Relaxed structures: BaSrRu2O6

A uniaxial stress strained BaSrRu2O6 along [100]. Positive strain is tensile. Indices refer to the conventional cell of the ordered crystal (Amm2). The atoms and the rest of the lattice relaxed, so that the only stress is the imposed one.

BaSrRu2O6 (Amm2), +1% uniaxial strain along [100], spin-polarized, relaxed in PBE (VASP):
{"group": "Amm2", "cell": {"a": 7.612, "b": 3.278, "c": 10.413}, "sites": [["Ba", "2a", 0, 0, 0.7516], ["O", "2a", 0, 0, 0.0427], ["O", "2b", 0.5, 0, 0.9454], ["O", "4c", 0.2159, 0, 0.3841], ["O", "4c", 0.2994, 0, 0.6179], ["Ru", "4c", 0.2532, 0, 0.0016], ["Sr", "2b", 0.5, 0, 0.2529]]}

BaSrRu2O6 (Amm2), +2% uniaxial strain along [100], spin-polarized, relaxed in PBE (VASP):
{"group": "Amm2", "cell": {"a": 7.688, "b": 3.274, "c": 10.359}, "sites": [["Ba", "2a", 0, 0, 0.7513], ["O", "2a", 0, 0, 0.0439], ["O", "2b", 0.5, 0, 0.9453], ["O", "4c", 0.2163, 0, 0.3841], ["O", "4c", 0.299, 0, 0.6179], ["Ru", "4c", 0.2538, 0, 0.0014], ["Sr", "2b", 0.5, 0, 0.2529]]}

BaSrRu2O6 (Amm2), +3% uniaxial strain along [100], spin-polarized, relaxed in PBE (VASP):
{"group": "Amm2", "cell": {"a": 7.763, "b": 3.271, "c": 10.308}, "sites": [["Ba", "2a", 0, 0, 0.7512], ["O", "2a", 0, 0, 0.0432], ["O", "2b", 0.5, 0, 0.9463], ["O", "4c", 0.2173, 0, 0.3837], ["O", "4c", 0.2983, 0, 0.6182], ["Ru", "4c", 0.2539, 0, 0.0013], ["Sr", "2b", 0.5, 0, 0.253]]}

BaSrRu2O6 (Amm2), +3% uniaxial strain along [100], other dimensions held, spin-polarized, relaxed in PBE (VASP):
{"group": "Amm2", "cell": {"a": 7.763, "b": 3.281, "c": 10.472}, "sites": [["Ba", "2a", 0, 0, 0.751], ["O", "2a", 0, 0, 0.0439], ["O", "2b", 0.5, 0, 0.9454], ["O", "4c", 0.2168, 0, 0.3848], ["O", "4c", 0.2981, 0, 0.6169], ["Ru", "4c", 0.2537, 0, 0.0012], ["Sr", "2b", 0.5, 0, 0.2537]]}
